Relaxed structures: TiO2

A uniaxial stress strained TiO2 along [1-100]. Positive strain is tensile. The atoms and the rest of the lattice relaxed, so that the only stress is the imposed one.

TiO2 (P3221), -1.6% uniaxial strain along [1-100], relaxed in r2SCAN (VASP):
{"group": "C2", "cell": {"a": 9.749, "b": 5.744, "c": 6.333, "beta": 90.07}, "sites": [["O", "4c", 0.1032, 0.3195, 0.3291], ["O", "4c", 0.1078, 0.6832, 0.6641], ["O", "4c", 0.2116, 0.9973, 0.0017], ["Ti", "2b", 0, 0.5013, 0.5], ["Ti", "4c", 0.2488, 0.2493, 0.1644]]}

TiO2 (P3221), -1.6% uniaxial strain along [1-100], relaxed in PBEsol (VASP):
{"group": "C2", "cell": {"a": 9.737, "b": 5.738, "c": 6.322, "beta": 90.03}, "sites": [["O", "4c", 0.1045, 0.3196, 0.3307], ["O", "4c", 0.107, 0.6821, 0.6657], ["O", "4c", 0.212, 0.9982, 0.0012], ["Ti", "2b", 0, 0.5009, 0.5], ["Ti", "4c", 0.2493, 0.2495, 0.1643]]}

TiO2 (P3221), -0.8% uniaxial strain along [1-100], relaxed in r2SCAN (VASP):
{"group": "C2", "cell": {"a": 9.829, "b": 5.732, "c": 6.31, "beta": 90.01}, "sites": [["O", "4c", 0.1047, 0.3193, 0.3311], ["O", "4c", 0.107, 0.6826, 0.6653], ["O", "4c", 0.2119, 0.9981, 0.0014], ["Ti", "2b", 0, 0.501, 0.5], ["Ti", "4c", 0.2494, 0.2495, 0.1655]]}

TiO2 (P3221), -0.8% uniaxial strain along [1-100], relaxed in PBEsol (VASP):
{"group": "C2", "cell": {"a": 9.816, "b": 5.725, "c": 6.299, "beta": 90.0}, "sites": [["O", "4c", 0.1052, 0.3196, 0.3317], ["O", "4c", 0.1069, 0.6819, 0.6658], ["O", "4c", 0.2124, 0.9985, 0.0011], ["Ti", "2b", 0, 0.5008, 0.5], ["Ti", "4c", 0.2496, 0.2496, 0.1655]]}

TiO2 (P3221), +0.8% uniaxial strain along [1-100], relaxed in r2SCAN (VASP):
{"group": "C2", "cell": {"a": 9.987, "b": 5.708, "c": 6.261, "beta": 90.0}, "sites": [["O", "4c", 0.1056, 0.6805, 0.6676], ["O", "4c", 0.1073, 0.3176, 0.3351], ["O", "4c", 0.2126, 0.0019, 0.9985], ["Ti", "2b", 0, 0.499, 0.5], ["Ti", "4c", 0.2495, 0.7505, 0.8321]]}

TiO2 (P3221), +0.8% uniaxial strain along [1-100], relaxed in PBEsol (VASP):
{"group": "C2", "cell": {"a": 9.974, "b": 5.7, "c": 6.25, "beta": 90.01}, "sites": [["O", "4c", 0.106, 0.6802, 0.6673], ["O", "4c", 0.1073, 0.3184, 0.3347], ["O", "4c", 0.213, 0.0014, 0.9989], ["Ti", "2b", 0, 0.4992, 0.5], ["Ti", "4c", 0.2496, 0.7504, 0.8321]]}

TiO2 (P3221), +1.6% uniaxial strain along [1-100], relaxed in r2SCAN (VASP):
{"group": "C2", "cell": {"a": 10.066, "b": 5.696, "c": 6.235, "beta": 90.03}, "sites": [["O", "4c", 0.1062, 0.6804, 0.6667], ["O", "4c", 0.1072, 0.3178, 0.335], ["O", "4c", 0.213, 0.0017, 0.9985], ["Ti", "2b", 0, 0.4991, 0.5], ["Ti", "4c", 0.2497, 0.7504, 0.831]]}

TiO2 (P3221), +1.6% uniaxial strain along [1-100], relaxed in PBEsol (VASP):
{"group": "C2", "cell": {"a": 10.053, "b": 5.688, "c": 6.225, "beta": 90.02}, "sites": [["O", "4c", 0.1064, 0.6801, 0.6667], ["O", "4c", 0.1073, 0.3185, 0.3349], ["O", "4c", 0.2134, 0.0015, 0.9988], ["Ti", "2b", 0, 0.4992, 0.5], ["Ti", "4c", 0.2497, 0.7504, 0.8309]]}

TiO2 (P3221), +1.6% uniaxial strain along [1-100], other dimensions held, relaxed in r2SCAN (VASP):
{"group": "C2", "cell": {"a": 10.066, "b": 5.72, "c": 6.285, "beta": 90.0}, "sites": [["O", "4c", 0.107, 0.3206, 0.3337], ["O", "4c", 0.1073, 0.6797, 0.6658], ["O", "4c", 0.2139, 0.9997, 0.0003], ["Ti", "2b", 0, 0.5002, 0.5], ["Ti", "4c", 0.2499, 0.2499, 0.1685]]}

TiO2 (P3221), +1.6% uniaxial strain along [1-100], other dimensions held, relaxed in PBEsol (VASP):
{"group": "C2", "cell": {"a": 10.053, "b": 5.713, "c": 6.275, "beta": 90.0}, "sites": [["O", "4c", 0.1071, 0.3214, 0.3335], ["O", "4c", 0.1077, 0.6793, 0.6656], ["O", "4c", 0.2145, 0.9992, 0.0006], ["Ti", "2b", 0, 0.5004, 0.5], ["Ti", "4c", 0.2498, 0.2498, 0.1685]]}
